Relaxed structures: BaPtPdIn2

One point defect at a time was put into BaPtPdIn2: Pd vacancy; In vacancy (4-fold site); Ba interstitial. The perfect cell has 30 atoms. Its lattice was held, and the atoms relaxed.

A neutral Pd vacancy in BaPtPdIn2 (P4/nmm), 30-atom cell, relaxed in r2SCAN:
{"group": "C222", "cell": {"a": 6.782, "b": 20.345, "c": 10.685}, "sites": [["Ba", "4k", 0.25, 0.25, 0.2413], ["Ba", "8l", 0.2432, 0.4172, 0.7605], ["In", "2c", 0, 0.5, 0.5], ["In", "2d", 0, 0, 0.5], ["In", "4h", 0, 0.1652, 0.5], ["In", "4h", 0, 0.3355, 0.5], ["In", "4k", 0.25, 0.25, 0.8775], ["In", "8l", 0.2376, 0.0817, 0.1092], ["Pd", "2b", 0, 0.5, 0], ["Pd", "4g", 0, 0.171, 0], ["Pd", "4g", 0, 0.3333, 0], ["Pt", "4k", 0.25, 0.25, 0.6239], ["Pt", "8l", 0.2477, 0.082, 0.3664]]}

A neutral Pd vacancy in BaPtPdIn2 (P4/nmm), 30-atom cell, relaxed in PBEsol:
{"group": "C222", "cell": {"a": 6.687, "b": 20.062, "c": 10.681}, "sites": [["Ba", "4k", 0.25, 0.25, 0.2412], ["Ba", "8l", 0.2382, 0.4171, 0.7602], ["In", "2c", 0, 0.5, 0.5], ["In", "2d", 0, 0, 0.5], ["In", "4h", 0, 0.1646, 0.5], ["In", "4h", 0, 0.3361, 0.5], ["In", "4k", 0.25, 0.25, 0.8751], ["In", "8l", 0.2301, 0.0804, 0.1071], ["Pd", "2b", 0, 0.5, 0], ["Pd", "4g", 0, 0.173, 0], ["Pd", "4g", 0, 0.3344, 0], ["Pt", "4k", 0.25, 0.25, 0.624], ["Pt", "8l", 0.2471, 0.0817, 0.3632]]}

A neutral In vacancy (4-fold site) in BaPtPdIn2 (P4/nmm), 30-atom cell, relaxed in r2SCAN:
{"group": "C222", "cell": {"a": 6.782, "b": 20.345, "c": 10.685}, "sites": [["Ba", "4k", 0.25, 0.25, 0.2432], ["Ba", "8l", 0.2404, 0.0781, 0.7524], ["In", "2c", 0, 0.5, 0.5], ["In", "4h", 0, 0.1615, 0.5], ["In", "4h", 0, 0.3332, 0.5], ["In", "4k", 0.25, 0.25, 0.8741], ["In", "8l", 0.2472, 0.4145, 0.1096], ["Pd", "2a", 0, 0, 0], ["Pd", "2b", 0, 0.5, 0], ["Pd", "4g", 0, 0.1708, 0], ["Pd", "4g", 0, 0.3284, 0], ["Pt", "4k", 0.25, 0.25, 0.6217], ["Pt", "8l", 0.2357, 0.4136, 0.3638]]}

A neutral In vacancy (4-fold site) in BaPtPdIn2 (P4/nmm), 30-atom cell, relaxed in PBEsol:
{"group": "C222", "cell": {"a": 6.687, "b": 20.062, "c": 10.681}, "sites": [["Ba", "4k", 0.25, 0.25, 0.2459], ["Ba", "8l", 0.2413, 0.0775, 0.7537], ["In", "2c", 0, 0.5, 0.5], ["In", "4h", 0, 0.16, 0.5], ["In", "4h", 0, 0.3347, 0.5], ["In", "4k", 0.25, 0.25, 0.8687], ["In", "8l", 0.2475, 0.4135, 0.1092], ["Pd", "2a", 0, 0, 0], ["Pd", "2b", 0, 0.5, 0], ["Pd", "4g", 0, 0.1729, 0], ["Pd", "4g", 0, 0.3264, 0], ["Pt", "4k", 0.25, 0.25, 0.6194], ["Pt", "8l", 0.2374, 0.4148, 0.3614]]}

A neutral Ba interstitial in BaPtPdIn2 (P4/nmm), 30-atom cell, relaxed in r2SCAN:
31
Lattice="4.7954 4.7954 0 -4.7954 9.5908 0 0 0 10.6849" pbc="T T T"
Pd 4.336 4.826 0.023
Pd -2.422 6.808 0.133
Pd -0.071 9.99 0.086
Pd -2.182 12.088 0.24
In -0.033 7.411 1.071
In 0.091 2.38 1.151
In 0.16 12.247 1.549
Ba 2.222 4.955 2.455
Ba 2.446 9.49 2.455
Ba -2.249 9.738 2.939
Pt -0.153 2.518 3.835
Pt 0.107 7.202 3.777
Pt -0.023 12.007 4.184
In -2.256 6.962 5.044
In 2.227 2.66 5.136
In 4.515 4.919 5.187
In -0.042 4.831 5.289
In 2.335 7.205 5.315
In 0.189 9.54 5.33
Pt -2.472 9.561 5.922
Pt 2.27 4.824 6.744
Pt -2.345 4.787 6.754
Ba -3.649 7.788 7.96
Ba -0.323 2.334 8.083
Ba -0.032 7.087 8.07
Ba -1.583 11.162 8.143
In 2.081 4.658 9.376
In 2.146 9.407 9.379
In -2.663 9.429 10.536
Pd 2.43 7.038 10.623
Pd -0.263 4.865 10.652

A neutral Ba interstitial in BaPtPdIn2 (P4/nmm), 30-atom cell, relaxed in PBEsol:
31
Lattice="4.7285 4.7285 0 -4.7285 9.4571 0 0 0 10.6814" pbc="T T T"
Pd 4.272 4.745 0.005
Pd -2.397 6.703 0.125
Pd -0.06 9.892 0.085
Pd -2.113 11.92 0.233
In -0.022 7.332 1.05
In 0.114 2.343 1.14
In 0.179 12.101 1.597
Ba 2.192 4.89 2.448
Ba -2.31 4.636 2.46
Ba -2.202 9.614 2.944
Pt 0.111 7.102 3.735
Pt -0.161 2.484 3.799
Pt -0.025 11.833 4.204
In 2.178 2.621 5.146
In -2.213 6.867 5.056
In 4.44 4.86 5.184
In -0.036 4.766 5.271
In 2.298 7.104 5.313
In 0.186 9.388 5.337
Pt -2.446 9.429 5.929
Pt -2.299 4.716 6.761
Pt 2.231 4.76 6.765
Ba -3.601 7.688 7.97
Ba -0.331 2.288 8.075
Ba -0.044 6.973 8.064
Ba -1.569 11.001 8.138
In 2.018 4.576 9.373
In 2.096 9.258 9.358
In -2.612 9.298 10.55
Pd 2.416 6.928 10.614
Pd -0.29 4.796 10.661
